Relaxed structures: HfO2

In HfO2, one Hf atom in 8 was replaced by Cu, Zr or La. All runs used one cell of 24 atoms, in which the atoms and the lattice relaxed.

Cu substituting for Hf in HfO2 (Pca21), 1 in 8, spin-polarized, relaxed in r2SCAN (VASP):
24
Lattice="-0.0079 5.1397 -5.0714 -0.0208 4.929 4.8593 5.1978 -0.1202 4.9588" pbc="T T T"
O 1.365 5.088 -2.77
Hf 0.172 6.368 -1.5
Hf 2.371 3.749 -1.449
O 1.932 6.971 -0.551
O 0.676 4.496 -0.437
O 3.208 4.354 0.305
Hf 2.74 6.223 1.155
Hf 4.986 3.646 1.331
O 1.273 7.522 1.999
O 1.218 2.477 2.184
O 1.319 5.015 2.265
O 3.831 7.494 2.446
O 3.741 2.511 2.554
O 3.946 4.994 2.615
Hf 2.454 3.699 3.553
Cu 0.257 5.919 3.665
O 1.849 6.731 4.392
O 0.629 4.106 4.512
O 4.407 6.809 5.122
O 4.575 1.684 5.222
O 3.278 4.268 5.304
Hf 5.047 3.63 6.199
Hf 2.75 6.128 6.2
O 3.999 4.911 7.622

Cu substituting for Hf in HfO2 (Pca21), 1 in 8, spin-polarized, relaxed in PBEsol (VASP):
24
Lattice="-0.0113 5.1249 -5.0627 -0.0207 4.9112 4.8474 5.1866 -0.1234 4.9502" pbc="T T T"
O 1.349 5.069 -2.774
Hf 0.172 6.36 -1.501
Hf 2.361 3.743 -1.449
O 1.939 6.944 -0.559
O 0.67 4.49 -0.444
O 3.196 4.332 0.313
Hf 2.74 6.204 1.158
Hf 4.973 3.637 1.328
O 1.276 7.492 1.987
O 1.223 2.469 2.171
O 1.309 5.001 2.255
O 3.828 7.468 2.445
O 3.74 2.496 2.56
O 3.93 4.979 2.613
Hf 2.443 3.693 3.544
Cu 0.253 5.901 3.655
O 1.848 6.716 4.375
O 0.617 4.05 4.489
O 4.397 6.775 5.12
O 4.567 1.675 5.221
O 3.265 4.248 5.3
Hf 5.034 3.621 6.187
Hf 2.742 6.11 6.186
O 3.979 4.89 7.606

Zr substituting for Hf in HfO2 (Pca21), 1 in 8, relaxed in r2SCAN (VASP):
24
Lattice="-0.0022 5.0403 -5.0125 -0.0022 5.0496 5.0218 5.2304 0.0024 5.0172" pbc="T T T"
O 1.393 4.999 -2.7
Hf 2.443 3.74 -1.337
Hf 0.167 6.256 -1.331
O 0.695 4.437 -0.348
O 1.922 6.954 -0.348
O 3.322 4.457 0.343
Hf 5.052 3.735 1.345
Hf 2.782 6.261 1.354
O 1.208 2.478 2.32
O 1.404 4.994 2.311
O 1.221 7.531 2.312
O 3.817 2.486 2.693
O 4.013 5.003 2.706
O 3.826 7.525 2.72
Hf 2.439 3.735 3.681
Zr 0.159 6.269 3.691
O 0.703 4.429 4.674
O 1.926 6.982 4.681
O 4.53 1.937 5.388
O 3.312 4.45 5.365
O 4.536 6.966 5.38
Hf 5.057 3.744 6.365
Hf 2.782 6.261 6.361
O 4.003 5 7.713

Zr substituting for Hf in HfO2 (Pca21), 1 in 8, relaxed in PBEsol (VASP):
24
Lattice="-0.0021 5.0237 -5.001 -0.0019 5.0316 5.009 5.2126 0.0019 5.0051" pbc="T T T"
O 1.379 4.98 -2.701
Hf 2.432 3.732 -1.338
Hf 0.17 6.241 -1.332
O 0.688 4.419 -0.356
O 1.92 6.928 -0.356
O 3.304 4.436 0.351
Hf 5.033 3.728 1.344
Hf 2.775 6.245 1.352
O 1.215 2.467 2.305
O 1.389 4.975 2.299
O 1.226 7.502 2.3
O 3.815 2.475 2.694
O 3.989 4.984 2.706
O 3.824 7.497 2.717
Hf 2.429 3.728 3.669
Zr 0.162 6.252 3.678
O 0.695 4.411 4.653
O 1.923 6.951 4.658
O 4.521 1.924 5.38
O 3.296 4.43 5.36
O 4.525 6.938 5.373
Hf 2.775 6.244 6.349
Hf 5.037 3.736 6.352
O 3.981 4.981 7.702

La substituting for Hf in HfO2 (Pca21), 1 in 8, spin-polarized, relaxed in r2SCAN (VASP):
24
Lattice="-0.055 5.0955 -5.0771 -0.0353 5.228 5.2108 5.254 0.0192 5.154" pbc="T T T"
O 1.307 5.095 -2.682
Hf 2.417 3.8 -1.34
Hf 0.073 6.349 -1.232
O 0.604 4.53 -0.275
O 1.904 6.981 -0.317
O 1.914 2.19 -0.141
O 3.525 4.654 0.24
Hf 5.054 3.747 1.484
Hf 2.72 6.436 1.517
O 1.425 5.02 2.4
O 1.284 7.775 2.397
O 1.121 2.538 2.479
O 3.727 2.558 2.655
O 3.993 5.081 2.772
O 3.764 7.635 3.049
Hf 2.439 3.751 3.713
La -0.004 6.371 3.99
O 0.957 4.407 5.015
O 3.215 4.799 5.327
O 4.347 2.258 5.688
O 4.548 7.12 5.655
Hf 5.091 3.841 6.63
Hf 2.708 6.478 6.588
O 3.882 5.045 7.764

La substituting for Hf in HfO2 (Pca21), 1 in 8, spin-polarized, relaxed in PBEsol (VASP):
24
Lattice="-0.0292 5.085 -5.0568 -0.0298 5.1893 5.1621 5.2396 0.0214 5.1091" pbc="T T T"
O 1.313 5.075 -2.71
Hf 2.422 3.802 -1.348
Hf 0.102 6.337 -1.284
O 0.68 4.506 -0.304
O 1.922 6.97 -0.325
O 1.962 2.144 -0.192
O 3.478 4.663 0.252
Hf 5.049 3.751 1.442
Hf 2.74 6.397 1.507
O 1.129 2.517 2.427
O 1.424 5.004 2.373
O 1.295 7.731 2.353
O 3.717 2.557 2.631
O 3.993 5.075 2.755
O 3.787 7.61 2.997
Hf 2.434 3.763 3.731
La 0.013 6.336 3.945
O 0.843 4.33 4.901
O 3.336 4.729 5.33
O 4.564 7.097 5.579
O 4.356 2.218 5.652
Hf 5.058 3.864 6.534
Hf 2.721 6.416 6.528
O 3.864 5.025 7.739
